Relaxed structures: Ge9Si2C5

Hydrostatic pressure was applied to Ge9Si2C5. The atoms and the lattice relaxed at each pressure.

Ge9Si2C5 (Pm), unstable to distortion according to a learned potential, relaxed in optB88-vdW (CP2K):
{"group": "Pm", "cell": {"a": 7.788, "b": 3.092, "c": 11.966, "beta": 98.84}, "sites": [["C", "1a", 0.0604, 0, 0.0264], ["C", "1a", 0.4953, 0, 0.8377], ["C", "1a", 0.9049, 0, 0.9541], ["C", "1b", 0.462, 0.5, 0.4115], ["C", "1b", 0.5515, 0.5, 0.8927], ["Ge", "1a", 0.328, 0, 0.6977], ["Ge", "1a", 0.5755, 0, 0.3525], ["Ge", "1a", 0.7214, 0, 0.1734], ["Ge", "1a", 0.9322, 0, 0.3985], ["Ge", "1a", 0.9962, 0, 0.6158], ["Ge", "1b", 0.1845, 0.5, 0.095], ["Ge", "1b", 0.2079, 0.5, 0.3226], ["Ge", "1b", 0.4925, 0.5, 0.056], ["Ge", "1b", 0.4968, 0.5, 0.5805], ["Si", "1b", 0.7951, 0.5, 0.6934], ["Si", "1b", 0.796, 0.5, 0.8923]]}

Ge9Si2C5 (Pm), at 4 GPa, relaxed in PBEsol (VASP) (doubtful):
{"group": "Pm", "cell": {"a": 7.055, "b": 3.0, "c": 11.741, "beta": 94.68}, "sites": [["C", "1a", 0.0612, 0, 0.0412], ["C", "1a", 0.4991, 0, 0.8394], ["C", "1a", 0.9275, 0, 0.9498], ["C", "1b", 0.4357, 0.5, 0.4091], ["C", "1b", 0.5485, 0.5, 0.8937], ["Ge", "1a", 0.0136, 0, 0.6043], ["Ge", "1a", 0.3275, 0, 0.7045], ["Ge", "1a", 0.5521, 0, 0.3377], ["Ge", "1a", 0.7484, 0, 0.171], ["Ge", "1a", 0.9158, 0, 0.3987], ["Ge", "1b", 0.1757, 0.5, 0.3267], ["Ge", "1b", 0.1805, 0.5, 0.1152], ["Ge", "1b", 0.4954, 0.5, 0.5747], ["Ge", "1b", 0.5083, 0.5, 0.0609], ["Si", "1b", 0.7951, 0.5, 0.6874], ["Si", "1b", 0.8159, 0.5, 0.8856]]}

Ge9Si2C5 (Pm), at 4 GPa, relaxed in optB88-vdW (CP2K):
{"group": "Pm", "cell": {"a": 7.263, "b": 3.09, "c": 11.841, "beta": 95.62}, "sites": [["C", "1a", 0.0614, 0, 0.0326], ["C", "1a", 0.5024, 0, 0.8392], ["C", "1a", 0.9234, 0, 0.9449], ["C", "1b", 0.446, 0.5, 0.4113], ["C", "1b", 0.5547, 0.5, 0.8963], ["Ge", "1a", 0.0029, 0, 0.6096], ["Ge", "1a", 0.3213, 0, 0.7084], ["Ge", "1a", 0.5644, 0, 0.3465], ["Ge", "1a", 0.7365, 0, 0.1717], ["Ge", "1a", 0.933, 0, 0.3991], ["Ge", "1b", 0.1796, 0.5, 0.1053], ["Ge", "1b", 0.1855, 0.5, 0.3235], ["Ge", "1b", 0.4837, 0.5, 0.5804], ["Ge", "1b", 0.5039, 0.5, 0.0606], ["Si", "1b", 0.7889, 0.5, 0.6866], ["Si", "1b", 0.8124, 0.5, 0.8839]]}

Ge9Si2C5 (Pm), at 12 GPa, relaxed in PBEsol (VASP):
{"group": "Pm", "cell": {"a": 6.871, "b": 2.812, "c": 11.129, "beta": 97.08}, "sites": [["C", "1a", 0.034, 0, 0.0448], ["C", "1a", 0.4782, 0, 0.8578], ["C", "1a", 0.9753, 0, 0.9149], ["C", "1b", 0.4095, 0.5, 0.4044], ["C", "1b", 0.5728, 0.5, 0.8731], ["Ge", "1a", 0.1457, 0, 0.6054], ["Ge", "1a", 0.1995, 0, 0.8198], ["Ge", "1a", 0.5097, 0, 0.3111], ["Ge", "1a", 0.8394, 0, 0.1677], ["Ge", "1a", 0.8573, 0, 0.4411], ["Ge", "1b", 0.136, 0.5, 0.3294], ["Ge", "1b", 0.2093, 0.5, 0.1153], ["Ge", "1b", 0.4529, 0.5, 0.5766], ["Ge", "1b", 0.5472, 0.5, 0.0607], ["Si", "1b", 0.8007, 0.5, 0.6334], ["Si", "1b", 0.8327, 0.5, 0.8444]]}

Ge9Si2C5 (Pm), at 12 GPa, relaxed in optB88-vdW (CP2K):
{"group": "Pm", "cell": {"a": 7.03, "b": 2.876, "c": 11.376, "beta": 97.67}, "sites": [["C", "1a", 0.0277, 0, 0.0391], ["C", "1a", 0.4745, 0, 0.8566], ["C", "1a", 0.9644, 0, 0.9106], ["C", "1b", 0.4182, 0.5, 0.3999], ["C", "1b", 0.5697, 0.5, 0.8744], ["Ge", "1a", 0.1689, 0, 0.6085], ["Ge", "1a", 0.1961, 0, 0.8194], ["Ge", "1a", 0.528, 0, 0.3168], ["Ge", "1a", 0.8372, 0, 0.1657], ["Ge", "1a", 0.8712, 0, 0.4616], ["Ge", "1b", 0.1434, 0.5, 0.3238], ["Ge", "1b", 0.1993, 0.5, 0.1084], ["Ge", "1b", 0.4517, 0.5, 0.57], ["Ge", "1b", 0.5407, 0.5, 0.0612], ["Si", "1b", 0.7845, 0.5, 0.6384], ["Si", "1b", 0.8246, 0.5, 0.8457]]}
